Relaxed structures: RuAl

Superlattices of RuAl and RuSi were built with (001) interfaces. Each has n planes of Al and then n of Si, and n was varied. Each stands free: its atoms and lattice relaxed, so the two kinds of layer share one in-plane lattice. The two pure crystals are given unstrained, in the same structure.

Ru2AlSi (P4/mmm), 1 + 1 superlattice, relaxed in optB86b-vdW (VASP):
{"group": "P4/mmm", "cell": {"a": 2.948, "c": 5.935}, "sites": [["Al", "1b", 0, 0, 0.5], ["Ru", "2h", 0.5, 0.5, 0.2376], ["Si", "1a", 0, 0, 0]]}

Ru2AlSi (P4/mmm), 1 + 1 superlattice, relaxed in r2SCAN (our DFT code):
{"group": "P4/mmm", "cell": {"a": 2.933, "c": 5.912}, "sites": [["Al", "1b", 0, 0, 0.5], ["Ru", "2h", 0.5, 0.5, 0.2372], ["Si", "1a", 0, 0, 0]]}

Ru2AlSi (P4/mmm), 1 + 1 superlattice, relaxed in PBE (CP2K):
{"group": "P4/mmm", "cell": {"a": 2.962, "c": 5.968}, "sites": [["Al", "1b", 0, 0, 0.5], ["Ru", "2h", 0.5, 0.5, 0.2371], ["Si", "1a", 0, 0, 0]]}

Ru2AlSi (P4/mmm), 2 + 2 superlattice, relaxed in PBEsol (our DFT code):
{"group": "P4/mmm", "cell": {"a": 2.932, "c": 11.825}, "sites": [["Al", "2g", 0, 0, 0.3748], ["Ru", "1c", 0.5, 0.5, 0], ["Ru", "1d", 0.5, 0.5, 0.5], ["Ru", "2h", 0.5, 0.5, 0.24], ["Si", "2g", 0, 0, 0.1265]]}

Ru2AlSi (P4/mmm), 2 + 2 superlattice, relaxed in r2SCAN (our DFT code):
{"group": "P4/mmm", "cell": {"a": 2.936, "c": 11.844}, "sites": [["Al", "2g", 0, 0, 0.375], ["Ru", "1c", 0.5, 0.5, 0], ["Ru", "1d", 0.5, 0.5, 0.5], ["Ru", "2h", 0.5, 0.5, 0.2397], ["Si", "2g", 0, 0, 0.1268]]}
